Relaxed structures: Pb3SO6

In Pb3SO6, every S atom was replaced by Se or Te. Each began in the structure of Pb3SO6, and the atoms and the lattice relaxed within its symmetry.

Pb3SO6 (Cmcm), unstable to distortion according to a learned potential, relaxed in r2SCAN+rVV10:
{"group": "Cmcm", "cell": {"a": 10.247, "b": 11.634, "c": 5.873}, "sites": [["O", "8e", 0.1417, 0, 0], ["O", "8f", 0, 0.2922, 0.5434], ["O", "8g", 0.1197, 0.4365, 0.75], ["Pb", "4c", 0, 0.1067, 0.25], ["Pb", "8g", 0.2439, 0.395, 0.25], ["S", "4c", 0, 0.3637, 0.75]]}

Pb3SO6 (Cmcm), unstable to distortion according to a learned potential, relaxed in rVV10:
{"group": "Cmcm", "cell": {"a": 10.394, "b": 11.772, "c": 5.988}, "sites": [["O", "8e", 0.1432, 0, 0], ["O", "8f", 0, 0.2862, 0.5442], ["O", "8g", 0.12, 0.4307, 0.75], ["Pb", "4c", 0, 0.1065, 0.25], ["Pb", "8g", 0.2411, 0.3958, 0.25], ["S", "4c", 0, 0.3581, 0.75]]}

Pb3SeO6 (Cmcm), unstable to distortion according to a learned potential, relaxed in r2SCAN+rVV10:
{"group": "Cmcm", "cell": {"a": 10.512, "b": 12.065, "c": 5.884}, "sites": [["O", "8e", 0.1385, 0, 0], ["O", "8f", 0, 0.2848, 0.5201], ["O", "8g", 0.1311, 0.4376, 0.75], ["Pb", "4c", 0, 0.1031, 0.25], ["Pb", "8g", 0.2494, 0.3992, 0.25], ["Se", "4c", 0, 0.361, 0.75]]}

Pb3SeO6 (Cmcm), unstable to distortion according to a learned potential, relaxed in rVV10:
{"group": "Cmcm", "cell": {"a": 10.66, "b": 12.239, "c": 5.991}, "sites": [["O", "8e", 0.1397, 0, 0], ["O", "8f", 0, 0.2782, 0.5185], ["O", "8g", 0.1331, 0.4314, 0.75], ["Pb", "4c", 0, 0.1025, 0.25], ["Pb", "8g", 0.2463, 0.4001, 0.25], ["Se", "4c", 0, 0.3552, 0.75]]}

Pb3TeO6 (Cmcm), unstable to distortion according to a learned potential, relaxed in r2SCAN+rVV10:
{"group": "Cmcm", "cell": {"a": 10.943, "b": 12.251, "c": 5.958}, "sites": [["O", "8e", 0.1351, 0, 0], ["O", "8f", 0, 0.276, 0.5002], ["O", "8g", 0.1394, 0.4429, 0.75], ["Pb", "4c", 0, 0.1019, 0.25], ["Pb", "8g", 0.2418, 0.0973, 0.75], ["Te", "4c", 0, 0.3602, 0.75]]}

Pb3TeO6 (Cmcm), unstable to distortion according to a learned potential, relaxed in rVV10:
{"group": "Cmcm", "cell": {"a": 11.083, "b": 12.424, "c": 6.049}, "sites": [["O", "8e", 0.1355, 0, 0], ["O", "8f", 0, 0.27, 0.0022], ["O", "8g", 0.1422, 0.4367, 0.75], ["Pb", "4c", 0, 0.101, 0.25], ["Pb", "8g", 0.2454, 0.0967, 0.75], ["Te", "4c", 0, 0.3549, 0.75]]}

Pb3SeO6 (Cmcm), held on the lattice of Pb3SO6, relaxed in r2SCAN+rVV10:
{"group": "Cmcm", "cell": {"a": 10.247, "b": 11.633, "c": 5.872}, "sites": [["O", "8e", 0.139, 0, 0], ["O", "8f", 0, 0.2855, 0.5202], ["O", "8g", 0.1343, 0.4429, 0.75], ["Pb", "4c", 0, 0.1059, 0.25], ["Pb", "8g", 0.2463, 0.11, 0.75], ["Se", "4c", 0, 0.3652, 0.75]]}

Pb3SeO6 (Cmcm), held on the lattice of Pb3SO6, relaxed in rVV10:
{"group": "Cmcm", "cell": {"a": 10.394, "b": 11.772, "c": 5.988}, "sites": [["O", "8e", 0.1402, 0, 0], ["O", "8f", 0, 0.2792, 0.5188], ["O", "8g", 0.1366, 0.4371, 0.75], ["Pb", "4c", 0, 0.105, 0.25], ["Pb", "8g", 0.2494, 0.1097, 0.75], ["Se", "4c", 0, 0.3599, 0.75]]}
